Relaxed structures: KTl2Bi

Films of KTl2Bi with (110) faces were cut to different thicknesses. Each has the bulk's composition, and bare surfaces. The in-plane lattice was held at the bulk's, and all atoms relaxed.

KTl2Bi (Fm-3m), relaxed in PBE (VASP):
{"group": "Fm-3m", "cell": {"a": 8.176}, "sites": [["Bi", "4a", 0, 0, 0], ["K", "4b", 0, 0, 0.5], ["Tl", "8c", 0.25, 0.25, 0.25]]}

The (110) surface of KTl2Bi (Fm-3m), 5.8 Å film, relaxed in PBE (VASP):
8
Lattice="5.781 0 0 0 8.1755 0 0 0 15.8802" pbc="T T F"
K 2.89 0 6.067
Tl 0 2.377 6.364
Tl 0 5.799 6.364
Bi 2.89 4.088 7.125
Bi 0 0 8.755
Tl 2.89 1.711 9.516
Tl 2.89 6.465 9.516
K 0 4.088 9.813

The (110) surface of KTl2Bi (Fm-3m), 8.6 Å film, relaxed in PBE (VASP):
12
Lattice="5.781 0 0 0 8.1755 0 0 0 18.7604" pbc="T T F"
K 2.89 0 6.335
Tl 0 2.254 6.382
Tl 0 5.922 6.382
Bi 2.89 4.088 6.731
Bi 0 0 9.38
Tl 2.89 1.95 9.38
K 0 4.088 9.38
Tl 2.89 6.226 9.38
Bi 2.89 4.088 12.029
K 2.89 0 12.426
Tl 0 2.254 12.378
Tl 0 5.922 12.378

The (110) surface of KTl2Bi (Fm-3m), 11.5 Å film, relaxed in PBE (VASP):
16
Lattice="5.781 0 0 0 8.1755 0 0 0 21.6406" pbc="T T F"
K 2.89 0 6.052
Tl 0 2.292 6.32
Tl 0 5.884 6.32
Bi 2.89 4.088 6.69
Bi 0 0 8.938
Tl 2.89 1.97 9.24
Tl 2.89 6.205 9.24
K 0 4.088 9.573
K 2.89 0 12.068
Tl 0 2.117 12.4
Tl 0 6.058 12.4
Bi 2.89 4.088 12.703
Bi 0 0 14.95
Tl 2.89 1.796 15.321
Tl 2.89 6.38 15.321
K 0 4.088 15.588
